Relaxed structures: ZrS2I2

Sheets with different numbers of (001) layers were taken from layered ZrS2I2, stacked as in the bulk. Indices refer to the conventional cell of the ordered crystal (P-1). Each sheet stands free in vacuum, and its atoms and in-plane lattice relaxed.

A sheet of ZrS2I2 (P-1), 1 layer, relaxed in HSE06+D3 (VASP):
10
Lattice="7.1794 0.0205 0 -3.487 6.2757 0 0 0 17.0368" pbc="T T F"
S 3.604 6.145 6.542
I 3.343 0.75 6.782
I -0.978 3.284 6.782
S 2.782 4.744 7.775
Zr 5.725 0.873 8.518
Zr -2.033 5.423 8.518
S 0.91 1.552 9.261
I 4.67 3.013 10.255
I 0.349 5.547 10.255
S 0.089 0.152 10.495

A sheet of ZrS2I2 (P-1), 1 layer, relaxed in rVV10 (our DFT code):
10
Lattice="7.2238 0.0061 0 -3.5212 6.3074 0 0 0 17.0368" pbc="T T F"
S 3.618 6.169 6.5
I 3.356 0.816 6.757
I -0.926 3.328 6.757
S 2.772 4.727 7.755
Zr 5.758 0.865 8.518
Zr -2.056 5.448 8.518
S 0.931 1.587 9.282
I 4.629 2.986 10.28
I 0.346 5.497 10.28
S 0.085 0.144 10.537

A sheet of ZrS2I2 (P-1), 1 layer, relaxed in r2SCAN+D3(BJ) (our DFT code):
10
Lattice="7.1805 0.0251 0 -3.4835 6.279 0 0 0 17.0368" pbc="T T F"
S 3.611 6.157 6.528
I 3.341 0.79 6.775
I -0.942 3.301 6.775
S 2.779 4.739 7.767
Zr 5.723 0.88 8.518
Zr -2.026 5.424 8.518
S 0.918 1.565 9.27
I 4.639 3.003 10.262
I 0.356 5.514 10.262
S 0.086 0.147 10.509

A sheet of ZrS2I2 (P-1), 2 layers, relaxed in HSE06+D3 (VASP):
20
Lattice="7.1749 0.016 0 -3.4887 6.2782 0 0 0 23.8181" pbc="T T F"
S 3.579 6.126 6.386
I 3.323 0.726 6.626
I -0.996 3.261 6.629
S 2.757 4.719 7.612
Zr 5.704 0.844 8.365
Zr -2.053 5.405 8.36
S 0.891 1.532 9.113
I 4.633 2.985 10.086
I 0.324 5.508 10.092
S 0.073 0.122 10.337
S 3.495 1.394 13.481
I -0.245 2.285 13.726
I 2.62 4.825 13.732
S -0.813 6.261 14.705
Zr 5.039 0.687 15.453
Zr 2.132 2.389 15.459
S 4.496 3.09 16.206
I 0.244 0.789 17.192
I 1.075 4.532 17.189
S 3.674 1.683 17.432

A sheet of ZrS2I2 (P-1), 2 layers, relaxed in rVV10 (our DFT code):
20
Lattice="7.2213 0.0041 0 -3.5218 6.317 0 0 0 23.8181" pbc="T T F"
S 3.622 6.182 6.49
I 3.367 0.806 6.745
I -0.926 3.324 6.75
S 2.778 4.731 7.737
Zr 5.767 0.855 8.515
Zr -2.047 5.46 8.502
S 0.938 1.594 9.274
I 4.607 2.981 10.25
I 0.347 5.463 10.259
S 0.106 0.139 10.528
S 3.482 1.379 13.29
I -0.28 2.371 13.559
I 2.68 4.857 13.568
S -0.872 6.241 14.544
Zr 5.043 0.666 15.303
Zr 2.113 2.375 15.316
S 4.509 3.108 16.081
I 0.221 0.712 17.073
I 0.992 4.51 17.068
S 3.666 1.656 17.328

A sheet of ZrS2I2 (P-1), 2 layers, relaxed in r2SCAN+D3(BJ) (our DFT code):
20
Lattice="7.174 0.0221 0 -3.483 6.2814 0 0 0 23.8181" pbc="T T F"
S 3.604 6.157 6.476
I 3.337 0.779 6.722
I -0.943 3.291 6.726
S 2.772 4.729 7.705
Zr 5.717 0.864 8.471
Zr -2.027 5.421 8.462
S 0.914 1.561 9.227
I 4.61 2.989 10.192
I 0.348 5.479 10.199
S 0.09 0.129 10.456
S 3.478 1.391 13.362
I -0.262 2.323 13.619
I 2.649 4.834 13.626
S -0.829 6.24 14.591
Zr 5.026 0.678 15.347
Zr 2.112 2.38 15.356
S 4.487 3.094 16.113
I 0.231 0.741 17.096
I 1.029 4.511 17.092
S 3.656 1.667 17.342

A sheet of ZrS2I2 (P-1), 3 layers, relaxed in HSE06+D3 (VASP):
30
Lattice="7.1727 0.0147 0 -3.4888 6.2789 0 0 0 30.5993" pbc="T T F"
S 3.582 6.123 6.256
I 3.327 0.722 6.495
I -0.99 3.258 6.499
S 2.76 4.716 7.481
Zr 5.707 0.84 8.235
Zr -2.048 5.402 8.229
S 0.897 1.529 8.984
I 4.636 2.981 9.955
I 0.328 5.505 9.961
S 0.078 0.117 10.206
S 3.476 1.379 13.326
I -0.263 2.265 13.573
I 2.602 4.802 13.58
S -0.831 6.239 14.539
Zr 5.019 0.667 15.294
Zr 2.113 2.362 15.306
S 4.475 3.07 16.06
I 0.222 0.75 17.027
I 1.041 4.507 17.02
S 3.656 1.65 17.273
S -0.119 2.898 20.393
I 2.496 0.049 20.644
I 3.316 3.803 20.639
S 6.235 1.501 21.615
Zr 1.425 2.19 22.364
Zr -1.481 3.892 22.371
S 0.883 4.593 23.118
I 3.805 2.308 24.104
I -2.539 6.036 24.1
S 0.061 3.186 24.343

A sheet of ZrS2I2 (P-1), 3 layers, relaxed in rVV10 (our DFT code):
30
Lattice="7.2208 0.0036 0 -3.522 6.3216 0 0 0 30.5993" pbc="T T F"
S 3.622 6.185 6.508
I 3.368 0.803 6.764
I -0.924 3.324 6.769
S 2.778 4.733 7.754
Zr 5.768 0.852 8.534
Zr -2.047 5.462 8.519
S 0.939 1.591 9.293
I 4.607 2.981 10.264
I 0.347 5.464 10.275
S 0.107 0.134 10.545
S 3.487 1.384 13.281
I -0.269 2.367 13.551
I 2.682 4.852 13.562
S -0.862 6.242 14.527
Zr 5.052 0.672 15.286
Zr 2.123 2.365 15.313
S 4.515 3.117 16.072
I 0.223 0.666 17.048
I 0.972 4.506 17.037
S 3.689 1.653 17.319
S -0.153 2.899 20.054
I 2.568 0.056 20.335
I 3.307 3.895 20.324
S 6.236 1.446 21.306
Zr 1.408 2.184 22.066
Zr -1.521 3.893 22.08
S 0.875 4.626 22.846
I 3.807 2.233 23.835
I -2.644 6.031 23.83
S 0.031 3.173 24.091

A sheet of ZrS2I2 (P-1), 3 layers, relaxed in r2SCAN+D3(BJ) (our DFT code):
30
Lattice="7.1726 0.0208 0 -3.4834 6.2835 0 0 0 30.5993" pbc="T T F"
S 3.606 6.159 6.464
I 3.34 0.779 6.711
I -0.938 3.292 6.716
S 2.774 4.731 7.692
Zr -2.024 5.423 8.449
Zr 5.72 0.863 8.46
S 0.918 1.561 9.218
I 4.611 2.989 10.177
I 0.35 5.478 10.185
S 0.094 0.126 10.444
S 3.476 1.394 13.311
I -0.263 2.319 13.572
I 2.648 4.824 13.58
S -0.83 6.233 14.526
Zr 5.023 0.674 15.29
Zr 2.111 2.365 15.31
S 4.481 3.09 16.073
I 0.224 0.7 17.028
I 1.003 4.499 17.019
S 3.658 1.645 17.288
S -0.132 2.892 20.156
I 2.523 0.05 20.422
I 3.301 3.845 20.414
S 6.216 1.478 21.382
Zr 1.414 2.176 22.14
Zr -1.498 3.879 22.15
S 0.877 4.592 22.907
I 3.794 2.26 23.888
I -2.583 6.01 23.884
S 0.045 3.164 24.135
